Relaxed structures: Nb3Au

In Nb3Au, every Au atom was replaced by Rh or Ir. Each began in the structure of Nb3Au, and the atoms and the lattice relaxed within its symmetry.

Nb3Ir (Pm-3n), held on the lattice of Nb3Au, relaxed in PBEsol (our DFT code):
{"group": "Pm-3n", "cell": {"a": 5.174}, "sites": [["Ir", "2a", 0, 0, 0], ["Nb", "6c", 0, 0.5, 0.25]]}

Nb3Ir (Pm-3n), held on the lattice of Nb3Au, relaxed in PBE (GPAW):
{"group": "Pm-3n", "cell": {"a": 5.234}, "sites": [["Ir", "2a", 0, 0, 0], ["Nb", "6c", 0, 0.5, 0.25]]}

Nb3Ir (Pm-3n), held on the lattice of Nb3Au, relaxed in r2SCAN (our DFT code):
{"group": "Pm-3n", "cell": {"a": 5.216}, "sites": [["Ir", "2a", 0, 0, 0], ["Nb", "6c", 0, 0.5, 0.25]]}
